Computed properties of NiIn2 (P4/mmm)

This crystal was derived from CoIn2 (P4/mmm) by replacing Co by Ni.

The geometry is from r2SCAN (500 eV cutoff) under symmetry constraints. Values from the hybrid HSE06 follow a separate relaxation.

Computing times, on virtual CPUs of a shared AMD EPYC server
Method | k-points | One run
r2SCAN | 9×9×14 | 29 s on 1 CPU
r2SCAN+rVV10 | 9×9×14 | 35 s on 1 CPU
HSE06 | 7×7×11 | 38 s on 2 CPUs
One run is the wall time to compute the 3-atom cell from scratch, at fixed geometry with those k-points, plus any analysis of its bands, orbitals and charges, which differs between methods.

A machine-learned potential finds that this structure, once disturbed, distorts and gains at least 44 meV per atom. The properties listed below are for a state with no moment on Ni. The plasma energy is the unscreened one, from the bands' slopes on the Fermi surface, which was sampled on a fine grid of its own, and not on the k-mesh. It is not the plasmon's energy, which is shifted by transitions between bands. Among metals that have been measured, Drude fits to optical data mostly come within 10% of such values for simple and noble metals. They are up to about 40% lower for transition metals and their compounds, and lower still for strongly correlated ones. The mean over directions is a root mean square. The product ρλ of resistivity and mean free path follows from the Fermi surface alone, which was sampled on a fine grid of its own, and not on the k-mesh. It assumes one mean free path λ for all electrons, and gives neither ρ nor λ by itself. The smaller it is, the less resistivity a thin film's or wire's surfaces add. As a guide to real films it is rough: among metals that have been measured, fits to resistivity against thickness match it for some, and are larger for most, at times tenfold. The mean over directions is a harmonic one. HSE06 tends to make a metal's bands too wide and its moments too large, so a GGA is often nearer to measurement.

data_NiIn2
_symmetry_space_group_name_H-M 'P4/mmm'
_symmetry_Int_Tables_number 123
_cell_length_a 4.437
_cell_length_b 4.437
_cell_length_c 2.969
_cell_angle_alpha 90
_cell_angle_beta 90
_cell_angle_gamma 90
loop_
_atom_site_label
_atom_site_fract_x
_atom_site_fract_y
_atom_site_fract_z
Ni1 0 0 0
In1 0 0.5 0.5

Property | Method and value
Formation energy (eV/atom) | r2SCAN gives −0.134, HSE06 gives −0.161
Volume per atom (Å³) | r2SCAN gives 19.48, HSE06 gives 19.51
Drude plasma energy (mean over directions), in eV | r2SCAN gives 6.66
Resistivity times mean free path, ρλ (mean over directions), in 10⁻¹⁶ Ω m² | r2SCAN gives 9.7

It has no band gap in r2SCAN, and the states at the Fermi level are mainly In p and Ni d. It has none in HSE06 either.

At 0 K, r2SCAN finds no imaginary vibration at the zone centre, though the machine-learned potential PET-OMat-S finds it unstable, with imaginary vibration in a supercell of 48 atoms (down to 37i cm⁻¹).